Relaxed structures: Sn2GeSi

Films of Sn2GeSi with (110) faces were cut to different thicknesses. Hydrogen caps every broken bond. Indices refer to the conventional cell of the ordered crystal (C2/m). The in-plane lattice was held at the bulk's, and all atoms relaxed.

Sn2GeSi (C2/m), relaxed in PBE (Quantum ESPRESSO):
{"group": "C2/m", "cell": {"a": 8.567, "b": 8.687, "c": 6.181, "beta": 90.07}, "sites": [["Ge", "4i", 0.1285, 0, 0.6083], ["Si", "4i", 0.1217, 0.5, 0.605], ["Sn", "8j", 0.1249, 0.2539, 0.8535]]}

The (110) surface of Sn2GeSi (C2/m), 6.1 Å film, hydrogen-capped, relaxed in PBE (Quantum ESPRESSO):
16
Lattice="6.1811 0 0 -0.0052 6.1001 0 0 0 19.5865" pbc="T T F"
H 4.267 1.575 6.396
H 6.053 3.644 6.449
H 1.659 4.314 6.746
H 3.472 5.987 6.809
Sn 5.263 2.495 7.468
Ge 2.477 5.212 7.698
Sn 0.863 0.823 8.944
Si 3.778 3.818 9.162
Si 2.403 2.367 10.424
Sn 5.318 5.362 10.643
Ge 3.704 0.974 11.888
Sn 0.918 3.691 12.118
H 2.709 0.198 12.778
H 4.522 1.871 12.841
H 0.128 2.541 13.138
H 1.914 4.61 13.19

The (110) surface of Sn2GeSi (C2/m), 12.2 Å film, hydrogen-capped, relaxed in PBE (Quantum ESPRESSO):
24
Lattice="6.1811 0 0 -0.0052 6.1001 0 0 0 25.6915" pbc="T T F"
H 4.291 1.487 6.447
H 5.887 3.723 6.4
H 1.606 4.288 6.8
H 3.523 5.837 6.881
Sn 5.248 2.514 7.459
Ge 2.46 5.14 7.764
Sn 0.917 0.898 8.912
Si 3.76 3.734 9.24
Sn 5.322 5.436 10.512
Si 2.413 2.295 10.593
Ge 3.754 0.842 12.074
Sn 0.91 3.876 12.062
Sn 5.276 2.395 13.629
Ge 2.432 5.429 13.618
Si 3.773 3.976 15.098
Sn 0.865 0.835 15.179
Si 2.426 2.536 16.451
Sn 5.269 5.373 16.78
Ge 3.726 1.13 17.927
Sn 0.939 3.756 18.233
H 2.663 0.433 18.811
H 4.581 1.982 18.891
H 1.896 4.783 19.245
H 0.299 2.547 19.292

The (110) surface of Sn2GeSi (C2/m), 18.3 Å film, hydrogen-capped, relaxed in PBE (Quantum ESPRESSO):
32
Lattice="6.1811 0 0 -0.0052 6.1001 0 0 0 31.7964" pbc="T T F"
H 5.862 3.743 6.401
H 4.297 1.484 6.457
H 1.602 4.288 6.809
H 3.532 5.82 6.897
Sn 5.248 2.523 7.464
Ge 2.46 5.132 7.777
Sn 0.929 0.913 8.908
Si 3.758 3.725 9.257
Sn 5.319 5.456 10.49
Si 2.417 2.282 10.622
Sn 0.903 3.905 12.04
Ge 3.763 0.813 12.106
Sn 5.272 2.434 13.611
Ge 2.43 5.386 13.659
Sn 0.898 0.909 15.139
Si 3.752 3.906 15.173
Si 2.439 2.449 16.623
Sn 5.293 5.447 16.658
Ge 3.761 0.97 18.137
Sn 0.919 3.922 18.186
Ge 2.429 5.543 19.69
Sn 5.288 2.45 19.756
Si 3.775 4.074 21.174
Sn 0.873 0.9 21.307
Si 2.434 2.631 22.539
Sn 5.262 5.443 22.888
Ge 3.732 1.223 24.019
Sn 0.944 3.832 24.332
H 2.659 0.536 24.899
H 4.59 2.068 24.987
H 1.894 4.872 25.339
H 0.329 2.613 25.395
